Relaxed structures: KAuSe2

In KAuSe2, every Au atom was replaced by Sc, Sb or Bi. Each began in the structure of KAuSe2, and the atoms and the lattice relaxed within its symmetry.

KAuSe2 (P4/mbm), relaxed in r2SCAN (VASP):
{"group": "P4/mbm", "cell": {"a": 7.773, "c": 3.696}, "sites": [["Au", "2d", 0, 0.5, 0], ["K", "2a", 0, 0, 0], ["Se", "4h", 0.1521, 0.6521, 0.5]]}

KAuSe2 (P4/mbm), relaxed in PBEsol (VASP):
{"group": "P4/mbm", "cell": {"a": 7.659, "c": 3.695}, "sites": [["Au", "2d", 0, 0.5, 0], ["K", "2a", 0, 0, 0], ["Se", "4h", 0.153, 0.653, 0.5]]}

KAuSe2 (P4/mbm), relaxed in LAK (VASP):
{"group": "P4/mbm", "cell": {"a": 7.834, "c": 3.734}, "sites": [["Au", "2d", 0, 0.5, 0], ["K", "2a", 0, 0, 0], ["Se", "4h", 0.1523, 0.6523, 0.5]]}

KAuSe2 (P4/mbm), relaxed in MS1 (VASP):
{"group": "P4/mbm", "cell": {"a": 7.9, "c": 3.704}, "sites": [["Au", "2d", 0, 0.5, 0], ["K", "2a", 0, 0, 0], ["Se", "4h", 0.1472, 0.6472, 0.5]]}

KScSe2 (P4/mbm), unstable to distortion according to a learned potential, relaxed in r2SCAN (VASP):
{"group": "P4/mbm", "cell": {"a": 7.893, "c": 3.679}, "sites": [["K", "2a", 0, 0, 0], ["Sc", "2d", 0, 0.5, 0], ["Se", "4h", 0.1678, 0.6678, 0.5]]}

KScSe2 (P4/mbm), unstable to distortion according to a learned potential, relaxed in PBEsol (VASP):
{"group": "P4/mbm", "cell": {"a": 7.754, "c": 3.634}, "sites": [["K", "2a", 0, 0, 0], ["Sc", "2d", 0, 0.5, 0], ["Se", "4h", 0.171, 0.671, 0.5]]}

KScSe2 (P4/mbm), unstable to distortion according to a learned potential, relaxed in LAK (VASP):
{"group": "P4/mbm", "cell": {"a": 7.962, "c": 3.709}, "sites": [["K", "2a", 0, 0, 0], ["Sc", "2d", 0, 0.5, 0], ["Se", "4h", 0.1669, 0.6669, 0.5]]}

KScSe2 (P4/mbm), unstable to distortion according to a learned potential, relaxed in MS1 (VASP):
{"group": "P4/mbm", "cell": {"a": 8.005, "c": 3.704}, "sites": [["K", "2a", 0, 0, 0], ["Sc", "2d", 0, 0.5, 0], ["Se", "4h", 0.1655, 0.6655, 0.5]]}

KSbSe2 (P4/mbm), unstable to distortion according to a learned potential, relaxed in PBEsol (VASP):
{"group": "P4/mbm", "cell": {"a": 7.671, "c": 3.771}, "sites": [["K", "2a", 0, 0, 0], ["Sb", "2d", 0, 0.5, 0], ["Se", "4h", 0.184, 0.684, 0.5]]}

KSbSe2 (P4/mbm), unstable to distortion according to a learned potential, relaxed in LAK (VASP):
{"group": "P4/mbm", "cell": {"a": 7.986, "c": 3.876}, "sites": [["K", "2a", 0, 0, 0], ["Sb", "2d", 0, 0.5, 0], ["Se", "4h", 0.1767, 0.6767, 0.5]]}

KSbSe2 (P4/mbm), unstable to distortion according to a learned potential, relaxed in MS1 (VASP):
{"group": "P4/mbm", "cell": {"a": 7.956, "c": 3.818}, "sites": [["K", "2a", 0, 0, 0], ["Sb", "2d", 0, 0.5, 0], ["Se", "4h", 0.1758, 0.6758, 0.5]]}

KBiSe2 (P4/mbm), unstable to distortion according to a learned potential, relaxed in PBEsol (VASP):
{"group": "P4/mbm", "cell": {"a": 7.593, "c": 3.841}, "sites": [["Bi", "2d", 0, 0.5, 0], ["K", "2a", 0, 0, 0], ["Se", "4h", 0.2006, 0.7006, 0.5]]}

KBiSe2 (P4/mbm), unstable to distortion according to a learned potential, relaxed in LAK (VASP):
{"group": "P4/mbm", "cell": {"a": 7.986, "c": 3.974}, "sites": [["Bi", "2d", 0, 0.5, 0], ["K", "2a", 0, 0, 0], ["Se", "4h", 0.1882, 0.6882, 0.5]]}

KBiSe2 (P4/mbm), unstable to distortion according to a learned potential, relaxed in MS1 (VASP):
{"group": "P4/mbm", "cell": {"a": 7.924, "c": 3.91}, "sites": [["Bi", "2d", 0, 0.5, 0], ["K", "2a", 0, 0, 0], ["Se", "4h", 0.187, 0.687, 0.5]]}

KBiSe2 (P4/mbm), held on the lattice of KAuSe2, relaxed in r2SCAN (VASP):
{"group": "P4/mbm", "cell": {"a": 7.775, "c": 3.695}, "sites": [["Bi", "2d", 0, 0.5, 0], ["K", "2a", 0, 0, 0], ["Se", "4h", 0.1992, 0.6992, 0.5]]}

KBiSe2 (P4/mbm), held on the lattice of KAuSe2, relaxed in PBEsol (VASP):
{"group": "P4/mbm", "cell": {"a": 7.663, "c": 3.693}, "sites": [["Bi", "2d", 0, 0.5, 0], ["K", "2a", 0, 0, 0], ["Se", "4h", 0.204, 0.704, 0.5]]}

KBiSe2 (P4/mbm), held on the lattice of KAuSe2, relaxed in LAK (VASP):
{"group": "P4/mbm", "cell": {"a": 7.836, "c": 3.733}, "sites": [["Bi", "2d", 0, 0.5, 0], ["K", "2a", 0, 0, 0], ["Se", "4h", 0.1996, 0.6996, 0.5]]}

KBiSe2 (P4/mbm), held on the lattice of KAuSe2, relaxed in MS1 (VASP):
{"group": "P4/mbm", "cell": {"a": 7.902, "c": 3.703}, "sites": [["Bi", "2d", 0, 0.5, 0], ["K", "2a", 0, 0, 0], ["Se", "4h", 0.1946, 0.6946, 0.5]]}
